Relaxed structures: PbZrO3

In PbZrO3, one Pb atom in 8 (8-fold site) was replaced by Ga, Ge or Sn. All runs used one cell of 40 atoms, in which the atoms and the lattice relaxed.

PbZrO3 (Pbam), relaxed in HSE06:
{"group": "Pbam", "cell": {"a": 5.918, "b": 11.793, "c": 8.211}, "sites": [["O", "4e", 0, 0, 0.2939], ["O", "4f", 0, 0.5, 0.2671], ["O", "4g", 0.1998, 0.9006, 0], ["O", "4h", 0.2231, 0.8464, 0.5], ["O", "8i", 0.0324, 0.2386, 0.2225], ["Pb", "4g", 0.1981, 0.1315, 0], ["Pb", "4h", 0.1887, 0.1253, 0.5], ["Zr", "8i", 0.2387, 0.3767, 0.2504]]}

Ga substituting for Pb (8-fold site) in PbZrO3 (Pbam), 1 in 8, spin-polarized, relaxed in HSE06:
40
Lattice="-5.901 0.0095 0 0 0 -8.1962 0.019 -11.7688 0" pbc="T T T"
O -5.839 -8.824 -6.534
O -2.833 -8.774 -6.439
O -3.184 -3.126 -6.326
O -0.244 -2.708 -6.256
Zr -1.548 -10.294 -6.165
Zr -1.396 -4.425 -6.154
Zr -4.496 -7.356 -6.134
Zr -4.33 -1.444 -6.144
O -2.759 -0.15 -6.093
O -5.806 -5.785 -6.021
O -2.847 -5.939 -5.821
O -5.686 -11.587 -5.683
Ga -5.218 -10.592 -4.098
O -1.204 -9.966 -4.098
O -4.25 -7.613 -4.098
Pb -1.843 -7.289 -4.098
Pb -4.093 -4.361 -4.098
O -1.623 -4.064 -4.098
O -4.501 -1.816 -4.098
Pb -1.168 -1.633 -4.098
O -5.686 -11.587 -2.513
O -2.847 -5.939 -2.375
O -5.806 -5.785 -2.176
Zr -4.496 -7.356 -2.062
Zr -4.33 -1.444 -2.052
O -2.759 -0.15 -2.103
Zr -1.548 -10.294 -2.031
Zr -1.396 -4.425 -2.042
O -3.184 -3.126 -1.871
O -0.244 -2.708 -1.94
O -2.833 -8.774 -1.757
O -5.839 -8.824 -1.662
O -1.139 -10.726 0
Pb -4.717 -10.165 0
Pb -1.745 -7.408 0
O -4.124 -6.972 0
O -1.731 -4.625 0
Pb -4.145 -4.407 0
Pb -1.252 -1.51 0
O -4.753 -1.193 0

Ga substituting for Pb (8-fold site) in PbZrO3 (Pbam), 1 in 8, spin-polarized, relaxed in PBEsol:
40
Lattice="-5.8583 0.0119 0 0 0 -8.1707 0.0238 -11.7211 0" pbc="T T T"
O -5.825 -8.767 -6.546
O -2.834 -8.762 -6.456
O -3.18 -3.136 -6.331
O -0.255 -2.677 -6.247
Zr -1.516 -10.252 -6.147
Zr -4.445 -7.333 -6.113
Zr -1.401 -4.392 -6.133
Zr -4.315 -1.441 -6.126
O -2.689 -0.197 -6.054
O -5.756 -5.751 -5.955
O -2.822 -5.933 -5.77
O -5.59 -11.491 -5.667
Ga -5.11 -10.466 -4.085
O -1.184 -9.888 -4.085
O -4.234 -7.685 -4.085
Pb -1.755 -7.257 -4.085
Pb -4.114 -4.361 -4.085
O -1.627 -4.005 -4.085
O -4.456 -1.821 -4.085
Pb -1.207 -1.574 -4.085
O -5.59 -11.491 -2.504
O -2.822 -5.933 -2.401
O -5.756 -5.751 -2.216
Zr -4.445 -7.333 -2.057
O -2.689 -0.197 -2.116
Zr -1.516 -10.252 -2.024
Zr -1.401 -4.392 -2.037
Zr -4.315 -1.441 -2.045
O -0.255 -2.677 -1.924
O -3.18 -3.136 -1.84
O -2.834 -8.762 -1.715
O -5.825 -8.767 -1.625
O -1.132 -10.721 0
Pb -4.629 -10.155 0
Pb -1.67 -7.373 0
O -4.108 -6.903 0
O -1.717 -4.653 0
Pb -4.176 -4.407 0
Pb -1.315 -1.485 0
O -4.716 -1.141 0

Ga substituting for Pb (8-fold site) in PbZrO3 (Pbam), 1 in 8, spin-polarized, relaxed in r2SCAN:
40
Lattice="-5.9009 0.0096 0 0 0 -8.2093 0.0192 -11.7958 0" pbc="T T T"
O -5.844 -8.843 -6.563
O -2.837 -8.798 -6.467
O -3.195 -3.144 -6.346
O -0.254 -2.704 -6.271
Zr -1.542 -10.316 -6.175
Zr -1.402 -4.429 -6.165
Zr -4.336 -1.45 -6.154
Zr -4.491 -7.377 -6.143
O -2.743 -0.166 -6.096
O -5.803 -5.795 -6.015
O -2.845 -5.958 -5.811
O -5.671 -11.601 -5.684
Ga -5.198 -10.6 -4.105
O -1.193 -9.972 -4.105
O -4.25 -7.662 -4.105
Pb -1.817 -7.3 -4.105
Pb -4.115 -4.382 -4.105
O -1.63 -4.055 -4.105
O -4.498 -1.831 -4.105
Pb -1.19 -1.621 -4.105
O -5.671 -11.601 -2.526
O -2.845 -5.958 -2.398
O -5.803 -5.795 -2.194
Zr -4.491 -7.377 -2.066
Zr -4.336 -1.45 -2.055
O -2.743 -0.166 -2.113
Zr -1.542 -10.316 -2.034
Zr -1.402 -4.429 -2.045
O -3.195 -3.144 -1.863
O -0.254 -2.704 -1.939
O -2.837 -8.798 -1.742
O -5.844 -8.843 -1.646
O -1.134 -10.773 0
Pb -4.694 -10.205 0
Pb -1.72 -7.417 0
O -4.121 -6.964 0
O -1.742 -4.661 0
Pb -4.171 -4.426 0
Pb -1.28 -1.499 0
O -4.761 -1.173 0

Ga substituting for Pb (8-fold site) in PbZrO3 (Pbam), 1 in 8, spin-polarized, relaxed in r2SCAN+rVV10:
40
Lattice="-5.8646 0.0106 0 0 0 -8.184 0.0211 -11.7589 0" pbc="T T T"
O -5.817 -8.81 -6.559
O -2.826 -8.777 -6.462
O -3.185 -3.146 -6.339
O -0.258 -2.686 -6.251
Zr -1.522 -10.283 -6.155
Zr -4.454 -7.358 -6.123
Zr -1.403 -4.408 -6.146
Zr -4.319 -1.447 -6.135
O -2.701 -0.187 -6.068
O -5.768 -5.775 -5.977
O -2.826 -5.946 -5.778
O -5.612 -11.545 -5.666
Ga -5.129 -10.544 -4.092
O -1.17 -9.926 -4.092
O -4.232 -7.675 -4.092
Pb -1.766 -7.268 -4.092
Pb -4.12 -4.375 -4.092
O -1.631 -4.024 -4.092
O -4.449 -1.828 -4.092
Pb -1.222 -1.595 -4.092
O -5.612 -11.545 -2.518
O -2.826 -5.946 -2.406
O -5.768 -5.775 -2.207
Zr -4.454 -7.358 -2.061
O -2.701 -0.187 -2.116
Zr -1.522 -10.283 -2.029
Zr -1.403 -4.408 -2.038
Zr -4.319 -1.447 -2.049
O -0.258 -2.686 -1.933
O -3.185 -3.146 -1.845
O -2.826 -8.777 -1.722
O -5.817 -8.81 -1.625
O -1.125 -10.756 0
Pb -4.64 -10.186 0
Pb -1.681 -7.389 0
O -4.1 -6.923 0
O -1.734 -4.664 0
Pb -4.178 -4.418 0
Pb -1.306 -1.486 0
O -4.734 -1.153 0

Ge substituting for Pb (8-fold site) in PbZrO3 (Pbam), 1 in 8, relaxed in HSE06:
40
Lattice="-5.899 0.0045 0 0 0 -8.1896 0.009 -11.7886 0" pbc="T T T"
O -5.824 -8.871 -6.517
O -2.83 -8.786 -6.419
O -3.189 -3.133 -6.323
O -0.246 -2.717 -6.266
Zr -1.56 -10.316 -6.159
Zr -4.501 -7.372 -6.128
Zr -1.398 -4.432 -6.149
Zr -4.336 -1.46 -6.138
O -2.789 -0.136 -6.079
O -5.811 -5.805 -6.037
O -2.846 -5.954 -5.846
O -5.745 -11.657 -5.606
Ge -5.148 -10.563 -4.095
O -1.165 -9.985 -4.095
O -4.247 -7.551 -4.095
Pb -1.853 -7.281 -4.095
Pb -4.092 -4.373 -4.095
O -1.629 -4.106 -4.095
O -4.498 -1.85 -4.095
Pb -1.173 -1.595 -4.095
O -5.745 -11.657 -2.584
O -2.846 -5.954 -2.344
O -5.811 -5.805 -2.153
Zr -4.501 -7.372 -2.062
Zr -4.336 -1.46 -2.052
O -2.789 -0.136 -2.11
Zr -1.56 -10.316 -2.03
Zr -1.398 -4.432 -2.041
O -3.189 -3.133 -1.867
O -0.246 -2.717 -1.924
O -2.83 -8.786 -1.77
O -5.824 -8.871 -1.673
O -1.143 -10.747 0
Pb -4.715 -10.171 0
Pb -1.759 -7.4 0
O -4.125 -7.006 0
O -1.74 -4.635 0
Pb -4.144 -4.43 0
Pb -1.251 -1.525 0
O -4.767 -1.179 0

Ge substituting for Pb (8-fold site) in PbZrO3 (Pbam), 1 in 8, relaxed in PBEsol:
40
Lattice="-5.861 0.0022 0 0 0 -8.1598 0.0044 -11.7602 0" pbc="T T T"
O -5.8 -8.848 -6.51
O -2.825 -8.773 -6.421
O -3.179 -3.14 -6.333
O -0.259 -2.694 -6.258
Zr -1.538 -10.293 -6.137
Zr -4.46 -7.365 -6.106
Zr -1.405 -4.409 -6.126
Zr -4.328 -1.467 -6.117
O -5.768 -5.784 -5.979
O -2.748 -0.161 -6.039
O -2.828 -5.945 -5.791
O -5.69 -11.609 -5.592
Ge -5.069 -10.507 -4.08
O -1.158 -9.922 -4.08
O -4.232 -7.59 -4.08
Pb -1.781 -7.268 -4.08
Pb -4.112 -4.411 -4.08
O -1.629 -4.049 -4.08
O -4.461 -1.861 -4.08
Pb -1.22 -1.563 -4.08
O -5.69 -11.609 -2.568
O -2.828 -5.945 -2.369
O -5.768 -5.784 -2.181
Zr -4.46 -7.365 -2.054
O -2.748 -0.161 -2.121
Zr -1.538 -10.293 -2.023
Zr -1.405 -4.409 -2.033
Zr -4.328 -1.467 -2.043
O -0.259 -2.694 -1.902
O -3.179 -3.14 -1.826
O -2.825 -8.773 -1.738
O -5.8 -8.848 -1.65
O -1.142 -10.75 0
Pb -4.639 -10.191 0
Pb -1.698 -7.374 0
O -4.102 -6.946 0
O -1.729 -4.68 0
Pb -4.176 -4.44 0
Pb -1.31 -1.5 0
O -4.739 -1.129 0

Ge substituting for Pb (8-fold site) in PbZrO3 (Pbam), 1 in 8, relaxed in r2SCAN:
40
Lattice="-5.8984 0.0037 0 0 0 -8.2016 0.0075 -11.8198 0" pbc="T T T"
O -5.829 -8.894 -6.543
O -2.835 -8.812 -6.444
O -3.196 -3.151 -6.348
O -0.255 -2.714 -6.278
Zr -1.556 -10.341 -6.168
Zr -1.404 -4.436 -6.159
Zr -4.497 -7.397 -6.136
Zr -4.343 -1.469 -6.147
O -2.773 -0.151 -6.083
O -5.809 -5.817 -6.032
O -2.844 -5.973 -5.835
O -5.734 -11.681 -5.606
Ge -5.131 -10.591 -4.101
O -1.156 -9.996 -4.101
O -4.25 -7.591 -4.101
Pb -1.827 -7.293 -4.101
Pb -4.114 -4.402 -4.101
O -1.637 -4.095 -4.101
O -4.485 -1.867 -4.101
Pb -1.205 -1.589 -4.101
O -5.734 -11.681 -2.596
O -2.844 -5.973 -2.366
O -5.809 -5.817 -2.17
Zr -4.497 -7.397 -2.065
Zr -4.343 -1.469 -2.055
O -2.773 -0.151 -2.119
Zr -1.556 -10.341 -2.034
Zr -1.404 -4.436 -2.043
O -3.196 -3.151 -1.853
O -0.255 -2.714 -1.923
O -2.835 -8.812 -1.757
O -5.829 -8.894 -1.659
O -1.139 -10.796 0
Pb -4.693 -10.217 0
Pb -1.736 -7.411 0
O -4.12 -6.998 0
O -1.747 -4.676 0
Pb -4.172 -4.452 0
Pb -1.281 -1.511 0
O -4.774 -1.159 0

Ge substituting for Pb (8-fold site) in PbZrO3 (Pbam), 1 in 8, relaxed in r2SCAN+rVV10:
40
Lattice="-5.8634 0.0032 0 0 0 -8.1769 0.0063 -11.7887 0" pbc="T T T"
O -5.799 -8.872 -6.534
O -2.824 -8.794 -6.44
O -3.187 -3.153 -6.341
O -0.261 -2.698 -6.258
Zr -1.54 -10.312 -6.148
Zr -4.464 -7.381 -6.117
Zr -1.406 -4.418 -6.141
Zr -4.327 -1.469 -6.129
O -2.739 -0.167 -6.057
O -5.772 -5.798 -6
O -2.824 -5.965 -5.808
O -5.687 -11.642 -5.587
Ge -5.074 -10.557 -4.088
O -1.138 -9.956 -4.088
O -4.226 -7.589 -4.088
Pb -1.785 -7.266 -4.088
Pb -4.119 -4.399 -4.088
O -1.637 -4.068 -4.088
O -4.434 -1.867 -4.088
Pb -1.242 -1.57 -4.088
O -5.687 -11.642 -2.59
O -2.824 -5.965 -2.369
O -5.772 -5.798 -2.177
Zr -4.464 -7.381 -2.06
O -2.739 -0.167 -2.12
Zr -1.54 -10.312 -2.029
Zr -1.406 -4.418 -2.036
Zr -4.327 -1.469 -2.048
O -0.261 -2.698 -1.918
O -3.187 -3.153 -1.836
O -2.824 -8.794 -1.737
O -5.799 -8.872 -1.643
O -1.132 -10.782 0
Pb -4.642 -10.204 0
Pb -1.704 -7.382 0
O -4.098 -6.961 0
O -1.741 -4.682 0
Pb -4.18 -4.447 0
Pb -1.305 -1.496 0
O -4.75 -1.142 0

Sn substituting for Pb (8-fold site) in PbZrO3 (Pbam), 1 in 8, relaxed in HSE06:
40
Lattice="-5.9073 0.0018 0 0 0 -8.2047 0.0037 -11.8038 0" pbc="T T T"
O -5.802 -8.904 -6.482
O -2.809 -8.764 -6.414
O -3.186 -3.131 -6.348
O -0.247 -2.742 -6.289
Zr -1.565 -10.347 -6.157
Zr -1.408 -4.443 -6.159
Zr -4.355 -1.47 -6.158
Zr -4.507 -7.371 -6.149
O -2.832 -0.116 -6.09
O -5.847 -5.834 -6.037
O -2.89 -5.932 -5.812
O -5.784 -11.691 -5.743
Sn -4.948 -10.487 -4.102
O -1.212 -9.996 -4.102
O -4.282 -7.6 -4.102
Pb -1.859 -7.337 -4.102
Pb -4.086 -4.428 -4.102
O -1.631 -4.083 -4.102
O -4.548 -1.796 -4.102
Pb -1.142 -1.607 -4.102
O -5.784 -11.691 -2.462
O -2.89 -5.932 -2.393
O -5.847 -5.834 -2.168
Zr -4.507 -7.371 -2.056
O -2.832 -0.116 -2.115
Zr -1.565 -10.347 -2.047
Zr -1.408 -4.443 -2.046
Zr -4.355 -1.47 -2.047
O -3.186 -3.131 -1.856
O -0.247 -2.742 -1.915
O -2.809 -8.764 -1.791
O -5.802 -8.904 -1.723
O -1.173 -10.707 0
Pb -4.753 -10.228 0
Pb -1.766 -7.455 0
O -4.125 -7.016 0
O -1.755 -4.666 0
Pb -4.142 -4.409 0
Pb -1.237 -1.521 0
O -4.765 -1.211 0

Sn substituting for Pb (8-fold site) in PbZrO3 (Pbam), 1 in 8, relaxed in PBEsol:
40
Lattice="-5.866 0.0033 0 0 0 -8.1754 0.0065 -11.7724 0" pbc="T T T"
O -5.768 -8.877 -6.483
O -2.8 -8.752 -6.42
O -3.182 -3.144 -6.348
O -0.259 -2.719 -6.287
Zr -1.532 -10.313 -6.135
Zr -4.458 -7.355 -6.126
Zr -1.415 -4.417 -6.137
Zr -4.341 -1.472 -6.137
O -5.802 -5.811 -5.982
O -2.782 -0.143 -6.042
O -2.863 -5.932 -5.761
O -5.718 -11.643 -5.715
Sn -4.845 -10.418 -4.088
O -1.191 -9.928 -4.088
O -4.27 -7.654 -4.088
Pb -1.776 -7.302 -4.088
Pb -4.108 -4.42 -4.088
O -1.629 -4.032 -4.088
O -4.506 -1.823 -4.088
Pb -1.183 -1.557 -4.088
O -5.718 -11.643 -2.46
O -2.863 -5.932 -2.415
O -5.802 -5.811 -2.193
O -2.782 -0.143 -2.133
Zr -1.532 -10.313 -2.041
Zr -4.458 -7.355 -2.05
Zr -1.415 -4.417 -2.038
Zr -4.341 -1.472 -2.038
O -0.259 -2.719 -1.889
O -2.8 -8.752 -1.755
O -3.182 -3.144 -1.828
O -5.768 -8.877 -1.692
O -1.162 -10.72 0
Pb -4.663 -10.233 0
Pb -1.699 -7.413 0
O -4.098 -6.949 0
O -1.75 -4.711 0
Pb -4.178 -4.421 0
Pb -1.292 -1.485 0
O -4.73 -1.157 0

Sn substituting for Pb (8-fold site) in PbZrO3 (Pbam), 1 in 8, relaxed in r2SCAN:
40
Lattice="-5.9056 0.0022 0 0 0 -8.2177 0.0044 -11.8349 0" pbc="T T T"
O -5.805 -8.926 -6.512
O -2.813 -8.791 -6.444
O -3.197 -3.152 -6.369
O -0.256 -2.739 -6.303
Zr -1.558 -10.37 -6.167
Zr -4.501 -7.394 -6.158
Zr -1.415 -4.446 -6.17
Zr -4.359 -1.479 -6.169
O -2.811 -0.134 -6.098
O -5.843 -5.845 -6.034
O -2.884 -5.955 -5.802
O -5.767 -11.712 -5.741
Sn -4.927 -10.512 -4.109
O -1.196 -10.005 -4.109
O -4.288 -7.642 -4.109
Pb -1.829 -7.339 -4.109
Pb -4.11 -4.445 -4.109
O -1.637 -4.075 -4.109
O -4.538 -1.815 -4.109
Pb -1.167 -1.599 -4.109
O -5.767 -11.712 -2.477
O -2.884 -5.955 -2.416
O -5.843 -5.845 -2.184
Zr -1.558 -10.37 -2.051
Zr -4.501 -7.394 -2.06
O -2.811 -0.134 -2.12
Zr -1.415 -4.446 -2.047
Zr -4.359 -1.479 -2.049
O -0.256 -2.739 -1.914
O -2.813 -8.791 -1.774
O -3.197 -3.152 -1.849
O -5.805 -8.926 -1.706
O -1.164 -10.763 0
Pb -4.726 -10.271 0
Pb -1.74 -7.461 0
O -4.119 -7.004 0
O -1.766 -4.707 0
Pb -4.172 -4.435 0
Pb -1.268 -1.501 0
O -4.771 -1.19 0

Sn substituting for Pb (8-fold site) in PbZrO3 (Pbam), 1 in 8, relaxed in r2SCAN+rVV10:
40
Lattice="-5.8689 0.0036 0 0 0 -8.1915 0.0073 -11.8046 0" pbc="T T T"
O -5.769 -8.904 -6.506
O -2.796 -8.771 -6.437
O -3.188 -3.157 -6.356
O -0.262 -2.723 -6.285
Zr -1.416 -4.428 -6.152
Zr -4.341 -1.477 -6.15
Zr -1.537 -10.339 -6.145
Zr -4.463 -7.376 -6.137
O -2.774 -0.151 -6.071
O -5.808 -5.828 -6
O -2.864 -5.946 -5.769
O -5.714 -11.672 -5.718
Sn -4.858 -10.475 -4.096
O -1.168 -9.963 -4.096
O -4.272 -7.65 -4.096
Pb -1.778 -7.305 -4.096
Pb -4.114 -4.432 -4.096
O -1.633 -4.049 -4.096
O -4.496 -1.818 -4.096
Pb -1.194 -1.578 -4.096
O -5.714 -11.672 -2.474
O -2.864 -5.946 -2.423
O -5.808 -5.828 -2.191
Zr -4.463 -7.376 -2.054
O -2.774 -0.151 -2.12
Zr -1.537 -10.339 -2.046
Zr -1.416 -4.428 -2.04
Zr -4.341 -1.477 -2.041
O -0.262 -2.723 -1.907
O -2.796 -8.771 -1.754
O -3.188 -3.157 -1.835
O -5.769 -8.904 -1.686
O -1.152 -10.753 0
Pb -4.669 -10.255 0
Pb -1.701 -7.431 0
O -4.092 -6.964 0
O -1.762 -4.714 0
Pb -4.18 -4.43 0
Pb -1.293 -1.482 0
O -4.746 -1.171 0
